Relaxed structures: Ru9Co

In Ru9Co, every Co atom was replaced by Al, Mo, Rh or Pt. Each began in the structure of Ru9Co, and the atoms and the lattice relaxed within its symmetry.

Ru9Co (P-6m2), spin-polarized, relaxed in PBEsol (Quantum ESPRESSO):
{"group": "P-6m2", "cell": {"a": 2.68, "c": 20.984}, "sites": [["Co", "1e", "2/3", "1/3", 0], ["Ru", "1d", "1/3", "2/3", 0.5], ["Ru", "2h", "1/3", "2/3", 0.0959], ["Ru", "2h", "1/3", "2/3", 0.2974], ["Ru", "2i", "2/3", "1/3", 0.196], ["Ru", "2i", "2/3", "1/3", 0.3989]]}

Ru9Mo (P-6m2), relaxed in PBEsol (Quantum ESPRESSO):
{"group": "P-6m2", "cell": {"a": 2.701, "c": 21.366}, "sites": [["Mo", "1e", "2/3", "1/3", 0], ["Ru", "1d", "1/3", "2/3", 0.5], ["Ru", "2h", "1/3", "2/3", 0.1036], ["Ru", "2h", "1/3", "2/3", 0.3019], ["Ru", "2i", "2/3", "1/3", 0.2033], ["Ru", "2i", "2/3", "1/3", 0.4009]]}

Ru9Rh (P-6m2), relaxed in PBEsol (Quantum ESPRESSO):
{"group": "P-6m2", "cell": {"a": 2.691, "c": 21.258}, "sites": [["Rh", "1e", "2/3", "1/3", 0], ["Ru", "1d", "1/3", "2/3", 0.5], ["Ru", "2h", "1/3", "2/3", 0.1022], ["Ru", "2h", "1/3", "2/3", 0.3003], ["Ru", "2i", "2/3", "1/3", 0.2005], ["Ru", "2i", "2/3", "1/3", 0.4004]]}

Ru9Pt (P-6m2), relaxed in PBEsol (Quantum ESPRESSO):
{"group": "P-6m2", "cell": {"a": 2.698, "c": 21.392}, "sites": [["Pt", "1e", "2/3", "1/3", 0], ["Ru", "1d", "1/3", "2/3", 0.5], ["Ru", "2h", "1/3", "2/3", 0.1062], ["Ru", "2h", "1/3", "2/3", 0.3017], ["Ru", "2i", "2/3", "1/3", 0.2026], ["Ru", "2i", "2/3", "1/3", 0.4013]]}

Ru9Al (P-6m2), held on the lattice of Ru9Co, relaxed in PBEsol (Quantum ESPRESSO):
{"group": "P-6m2", "cell": {"a": 2.68, "c": 20.984}, "sites": [["Al", "1e", "2/3", "1/3", 0], ["Ru", "1d", "1/3", "2/3", 0.5], ["Ru", "2h", "1/3", "2/3", 0.099], ["Ru", "2h", "1/3", "2/3", 0.2987], ["Ru", "2i", "2/3", "1/3", 0.1987], ["Ru", "2i", "2/3", "1/3", 0.3995]]}
